Relaxed structures: Sr2CaGa2As4

Biaxial strain was applied to Sr2CaGa2As4 in the (001) plane. Positive strain is tensile. Indices refer to the conventional cell of the ordered crystal (C2/m). The atoms and the rest of the lattice relaxed, so that the only stress is the imposed one.

Sr2CaGa2As4 (C2/m), -1.2% biaxial strain in the (001) plane, relaxed in r2SCAN (VASP):
{"group": "C2/m", "cell": {"a": 15.487, "b": 4.065, "c": 7.526, "beta": 108.73}, "sites": [["As", "4i", 0.0235, 0.5, 0.7334], ["As", "4i", 0.2123, 0, 0.1957], ["Ca", "2a", 0, 0, 0], ["Ga", "4i", 0.1673, 0.5, 0.9816], ["Sr", "4i", 0.125, 0, 0.546]]}

Sr2CaGa2As4 (C2/m), -1.2% biaxial strain in the (001) plane, relaxed in PBEsol (VASP):
{"group": "C2/m", "cell": {"a": 15.197, "b": 4.104, "c": 7.348, "beta": 108.36}, "sites": [["As", "4i", 0.0195, 0.5, 0.7257], ["As", "4i", 0.2118, 0, 0.1985], ["Ca", "2a", 0, 0, 0], ["Ga", "4i", 0.1662, 0.5, 0.9843], ["Sr", "4i", 0.1284, 0, 0.5514]]}

Sr2CaGa2As4 (C2/m), -2.4% biaxial strain in the (001) plane, relaxed in r2SCAN (VASP):
{"group": "C2/m", "cell": {"a": 15.299, "b": 4.015, "c": 7.57, "beta": 108.6}, "sites": [["As", "4i", 0.0224, 0.5, 0.7329], ["As", "4i", 0.2116, 0, 0.195], ["Ca", "2a", 0, 0, 0], ["Ga", "4i", 0.167, 0.5, 0.9802], ["Sr", "4i", 0.1252, 0, 0.5453]]}

Sr2CaGa2As4 (C2/m), -2.4% biaxial strain in the (001) plane, relaxed in PBEsol (VASP):
{"group": "C2/m", "cell": {"a": 15.013, "b": 4.054, "c": 7.41, "beta": 108.09}, "sites": [["As", "4i", 0.019, 0.5, 0.7259], ["As", "4i", 0.2112, 0, 0.1979], ["Ca", "2a", 0, 0, 0], ["Ga", "4i", 0.1659, 0.5, 0.9824], ["Sr", "4i", 0.1283, 0, 0.5501]]}

Sr2CaGa2As4 (C2/m), -3.6% biaxial strain in the (001) plane, relaxed in r2SCAN (VASP):
{"group": "C2/m", "cell": {"a": 15.111, "b": 3.966, "c": 7.615, "beta": 108.46}, "sites": [["As", "4i", 0.0214, 0.5, 0.7326], ["As", "4i", 0.2109, 0, 0.1944], ["Ca", "2a", 0, 0, 0], ["Ga", "4i", 0.1669, 0.5, 0.9788], ["Sr", "4i", 0.1255, 0, 0.5449]]}

Sr2CaGa2As4 (C2/m), -3.6% biaxial strain in the (001) plane, relaxed in PBEsol (VASP):
{"group": "C2/m", "cell": {"a": 14.828, "b": 4.004, "c": 7.474, "beta": 107.91}, "sites": [["As", "4i", 0.0182, 0.5, 0.7263], ["As", "4i", 0.2104, 0, 0.1973], ["Ca", "2a", 0, 0, 0], ["Ga", "4i", 0.1656, 0.5, 0.9806], ["Sr", "4i", 0.1283, 0, 0.5494]]}

Sr2CaGa2As4 (C2/m), -3.6% biaxial strain in the (001) plane, other dimensions held, relaxed in r2SCAN (VASP):
{"group": "C2/m", "cell": {"a": 15.111, "b": 3.966, "c": 7.45, "beta": 108.24}, "sites": [["As", "4i", 0.0218, 0.5, 0.7315], ["As", "4i", 0.2116, 0, 0.1982], ["Ca", "2a", 0, 0, 0], ["Ga", "4i", 0.1667, 0.5, 0.9813], ["Sr", "4i", 0.1261, 0, 0.5453]]}

Sr2CaGa2As4 (C2/m), -3.6% biaxial strain in the (001) plane, other dimensions held, relaxed in PBEsol (VASP):
{"group": "C2/m", "cell": {"a": 14.828, "b": 4.004, "c": 7.259, "beta": 108.03}, "sites": [["As", "4i", 0.0175, 0.5, 0.724], ["As", "4i", 0.2115, 0, 0.2018], ["Ca", "2a", 0, 0, 0], ["Ga", "4i", 0.1654, 0.5, 0.9839], ["Sr", "4i", 0.1291, 0, 0.5521]]}
